Relaxed structures: CaSO4

In CaSO4, every Ca atom was replaced by Mg, Cd or Ba. Each began in the structure of CaSO4, and the atoms and the lattice relaxed within its symmetry.

CaSO4 (Cmcm), relaxed in LDA (SIESTA):
{"group": "Cmcm", "cell": {"a": 6.843, "b": 6.091, "c": 6.906}, "sites": [["Ca", "4c", 0, 0.3519, 0.25], ["O", "8f", 0, 0.2979, 0.5778], ["O", "8g", 0.1753, 0.0035, 0.75], ["S", "4c", 0, 0.1498, 0.75]]}

MgSO4 (Cmcm), relaxed in r2SCAN (VASP):
{"group": "Cmcm", "cell": {"a": 6.399, "b": 7.053, "c": 6.073}, "sites": [["Mg", "4c", 0, 0.4201, 0.75], ["O", "8f", 0, 0.3142, 0.0589], ["O", "8g", 0.1853, 0.0636, 0.25], ["S", "4c", 0, 0.1821, 0.25]]}

MgSO4 (Cmcm), relaxed in LDA (SIESTA):
{"group": "Cmcm", "cell": {"a": 6.383, "b": 6.589, "c": 6.103}, "sites": [["Mg", "4c", 0, 0.4082, 0.75], ["O", "8f", 0, 0.306, 0.0579], ["O", "8g", 0.1877, 0.033, 0.25], ["S", "4c", 0, 0.1633, 0.25]]}

CdSO4 (Cmcm), relaxed in LDA (SIESTA):
{"group": "Cmcm", "cell": {"a": 6.647, "b": 6.261, "c": 6.748}, "sites": [["Cd", "4c", 0, 0.3409, 0.75], ["O", "8f", 0, 0.3038, 0.0748], ["O", "8g", 0.1802, 0.0139, 0.25], ["S", "4c", 0, 0.1581, 0.25]]}

BaSO4 (Cmcm), relaxed in LDA (SIESTA):
{"group": "Cmcm", "cell": {"a": 7.438, "b": 6.727, "c": 7.648}, "sites": [["Ba", "4c", 0, 0.3304, 0.25], ["O", "8f", 0, 0.3, 0.5923], ["O", "8g", 0.1626, 0.0365, 0.75], ["S", "4c", 0, 0.1679, 0.75]]}

CdSO4 (Cmcm), held on the lattice of CaSO4, relaxed in LDA (SIESTA):
{"group": "Cmcm", "cell": {"a": 6.842, "b": 6.091, "c": 6.906}, "sites": [["Cd", "4c", 0, 0.3442, 0.25], ["O", "8f", 0, 0.3052, 0.5776], ["O", "8g", 0.1761, 0.0083, 0.75], ["S", "4c", 0, 0.1559, 0.75]]}
